Crystal record: Ag4Hg2SiGeSe4Te4 (C2)

Ag4Hg2SiGeSe4Te4 was derived from Ag2HgGeSe2Te2 (Fmm2) by rearranging the Ge and Ag atoms into a pattern of space group C2, then replacing 50% of the Ge by Si in an ordered pattern.

How was it computed?
HSE06: hybrid DFT (VASP), gave the structure
r2SCAN: meta-GGA DFT (VASP), relaxed for itself
PET-OMAD-S: machine-learned potential, relaxed for itself

Computing times, on virtual CPUs of a shared Intel Xeon server
Method | k-points | One run
HSE06 (VASP) | 2×2×2 | 7 min on 12 CPUs
r2SCAN (VASP) | 4×4×3 | 5.6 min on 4 CPUs
TASK (VASP) | 4×4×3 | 4.6 min on 4 CPUs
HSE12s (VASP) | 2×2×2 | 4.8 min on 16 CPUs
PET-OMAD-S | n/a | under 1 s on 1 CPU
One run is the wall time to compute the 16-atom cell from scratch, at fixed geometry with those k-points, plus any analysis of its bands, orbitals and charges, which differs between methods. Semilocal runs correct the energies, forces and stresses of HSE06 (VASP) for a coarse k-mesh, and a single run's time leaves them out.

Spin-orbit coupling is left out of the properties listed below, though the crystal holds Hg and Te. The HSE06 k-mesh is coarse, which can put its gap about 0.05 eV off.

Where are the atoms?
Monoclinic, C2 (No. 5), with a = 8.893 Å, b = 11.884 Å, c = 8.864 Å, β = 91.2°
Ag 4c (0.253, 0.5290, 0.246), 2a (0, 0.7516, 0), 2b (0, 0.2554, 1/2)
Se 4c (0.498, 0.1412, 0.275), 4c (0.005, 0.1444, 0.217)
Si 2a (0, 0.2489, 0)
Ge 2b (0, 0.7517, 1/2)
Te 4c (0.264, 0.3794, 0.489), 4c (0.231, 0.3727, 0.010)
Hg 4c (0.252, 0.0062, 0.247)

What does the calculation predict?
Property | HSE06 | r2SCAN | PET-OMAD-S
Band gap (eV) | 0.95 | 0.42 | n/a
Formation energy (eV/atom) | −0.265 | −0.200 | −0.117
Volume per atom (Å³) | 29.27 | 29.09 | 28.20
Harmonic-mean electron mass (m_e) | n/a | 0.061 | n/a
Harmonic-mean hole mass (m_e) | n/a | 0.15 | n/a

In HSE06 the valence edge is mainly Te p and Se p. PBEsol in the program VASP disagrees on the band gap, giving 0.00 eV. Local-orbital LDA in the program SIESTA disagrees on the band gap, giving 0.09 eV.

What is known of its stability?
At 0 K, PET-OMAD-S finds a vibration that is very soft or unstable.